Relaxed structures: Sc3Al2N5

One point defect at a time was put into Sc3Al2N5: N vacancy (site 3 of 3); Al vacancy; Sc vacancy (site 1 of 2). The perfect cell has 40 atoms. Its lattice was held, and the atoms relaxed.

A neutral N vacancy (site 3 of 3) in Sc3Al2N5 (R-3m), 40-atom cell, relaxed in PBEsol (VASP):
{"group": "R3m", "cell": {"a": 6.121, "c": 37.154}, "sites": [["Al", "3a", 0, 0, 0.1008], ["Al", "3a", 0, 0, 0.8989], ["Al", "9b", 0.0021, 0.501, 0.1003], ["Al", "9b", 0.1723, 0.3446, 0.2338], ["N", "3a", 0, 0, 0.4047], ["N", "3a", 0, 0, 0.5958], ["N", "3a", 0, 0, 0.7988], ["N", "3a", 0, 0, 0.9999], ["N", "9b", 0.0006, 0.5003, 0.4047], ["N", "9b", 0.0016, 0.5008, 0.7985], ["N", "9b", 0.1667, 0.3334, 0.3333], ["N", "9b", 0.1668, 0.3336, 0.5351], ["N", "9b", 0.1683, 0.3365, 0.928], ["Sc", "3a", 0, 0, 0.2983], ["Sc", "3a", 0, 0, 0.4999], ["Sc", "3a", 0, 0, 0.7019], ["Sc", "9b", 0.0001, 0.5, 0.7018], ["Sc", "9b", 0.0061, 0.503, 0.4989], ["Sc", "9b", 0.1671, 0.3343, 0.6322]]}

A neutral Al vacancy in Sc3Al2N5 (R-3m), 40-atom cell, spin-polarized, relaxed in PBEsol (VASP):
{"group": "R3m", "cell": {"a": 6.121, "c": 37.154}, "sites": [["Al", "3a", 0, 0, 0.102], ["Al", "9b", 0.1669, 0.3338, 0.2324], ["Al", "9b", 0.1684, 0.3369, 0.4344], ["N", "3a", 0, 0, 0.2021], ["N", "3a", 0, 0, 0.404], ["N", "3a", 0, 0, 0.596], ["N", "3a", 0, 0, 0.7983], ["N", "3a", 0, 0, 0.9996], ["N", "9b", 0.0013, 0.5006, 0.404], ["N", "9b", 0.0034, 0.5017, 0.7975], ["N", "9b", 0.0205, 0.5103, 0.2008], ["N", "9b", 0.1673, 0.3346, 0.3337], ["N", "9b", 0.1764, 0.3529, 0.9306], ["Sc", "3a", 0, 0, 0.2997], ["Sc", "3a", 0, 0, 0.4976], ["Sc", "3a", 0, 0, 0.701], ["Sc", "9b", 0.0012, 0.5006, 0.7019], ["Sc", "9b", 0.0055, 0.5027, 0.5026], ["Sc", "9b", 0.1695, 0.339, 0.629]]}

A neutral Sc vacancy (site 1 of 2) in Sc3Al2N5 (R-3m), 40-atom cell, spin-polarized, relaxed in PBEsol (VASP):
{"group": "R3m", "cell": {"a": 6.121, "c": 37.154}, "sites": [["Al", "3a", 0, 0, 0.1019], ["Al", "3a", 0, 0, 0.8994], ["Al", "9b", 0.1681, 0.3362, 0.2323], ["Al", "9b", 0.1721, 0.3442, 0.4324], ["N", "3a", 0, 0, 0.0005], ["N", "3a", 0, 0, 0.2021], ["N", "3a", 0, 0, 0.404], ["N", "3a", 0, 0, 0.596], ["N", "3a", 0, 0, 0.7982], ["N", "9b", 0.0006, 0.5003, 0.7987], ["N", "9b", 0.0009, 0.5004, 0.202], ["N", "9b", 0.003, 0.5015, 0.5954], ["N", "9b", 0.0145, 0.5073, 0.9981], ["N", "9b", 0.1714, 0.3429, 0.7392], ["Sc", "3a", 0, 0, 0.2969], ["Sc", "3a", 0, 0, 0.4987], ["Sc", "9b", 0.0001, 0.5, 0.4999], ["Sc", "9b", 0.0043, 0.5021, 0.2997], ["Sc", "9b", 0.167, 0.334, 0.0355]]}
